Computed properties of Zn3Cd5S8 (Pm)

Zn3Cd5S8 was derived from CdS (R3m) by replacing 37.5% of the Cd by Zn in an ordered pattern.

Method
The geometry is from HSE06 (VASP, 450 eV cutoff) under symmetry constraints. Values from r2SCAN (VASP) and the machine-learned potential SevenNet-l3i5 follow a separate relaxation.

Computing times, on virtual CPUs of a shared Intel Xeon server
Method | k-points | One run
HSE06 (VASP) | 3×2×1 | 6.4 min on 4 CPUs
r2SCAN (VASP) | 6×4×2 | 4.1 min on 8 CPUs
SCAN+rVV10 (VASP) | 6×4×2 | 9.4 min on 4 CPUs
PBE0 (VASP) | 3×2×1 | 7.5 min on 2 CPUs
SevenNet-l3i5 | n/a | under 1 s on 1 CPU
One run is the wall time to compute the 16-atom cell from scratch, at fixed geometry with those k-points, plus any analysis of its bands, orbitals and charges, which differs between methods. Semilocal runs correct the energies, forces and stresses of HSE06 (VASP) for a coarse k-mesh, and a single run's time leaves them out.

The formation energy's elemental references include the S8 molecule. The HSE06 k-mesh is coarse, which can put its gap about 0.1 eV off.

Structure
The crystal is monoclinic (Pm). Its primitive cell in extended XYZ format, in Å:
16
Lattice="4.0207 0 0 0 7.0261 -0.0206 0 -2.3809 13.2064" pbc="T T T"
S 2.01 1.251 10.665
S 0 4.557 10.828
S 2.01 1.274 4.044
S 0 4.524 3.999
S 0 2.345 7.614
S 2.01 -1.172 7.41
S 2.01 5.958 0.696
S 0 2.197 0.869
Zn 0 4.632 13.185
Zn 0 2.347 9.976
Zn 0 2.292 3.23
Cd 2.01 3.503 0.002
Cd 2.01 1.211 6.6
Cd 0 4.617 6.533
Cd 2.01 -1.202 9.944
Cd 2.01 5.873 3.232

Stability
At 0 K, SevenNet-l3i5 finds no imaginary vibration in a supercell of 32 atoms. Its HSE06 energy of mixing from CdS and ZnS in the R3m structure is +17 meV/atom.

Properties
Band gap (eV): HSE06 gives 2.43, r2SCAN gives 1.80
Formation energy (eV/atom): HSE06 gives −0.804, r2SCAN gives −0.849, SevenNet-l3i5 gives −0.695
Volume per atom (Å³): HSE06 gives 23.30, r2SCAN gives 23.08, SevenNet-l3i5 gives 23.80
Bulk modulus (GPa): SevenNet-l3i5 gives 59

In HSE06 the gap is direct in this ordered cell; the valence edge is mainly S p; the conduction edge is mainly S s, Cd s and Zn s. PBE0 typically makes a semiconductor's gap 0.5 eV too wide. The hybrid PBE0 in the program VASP disagrees on the band gap, giving 3.12 eV.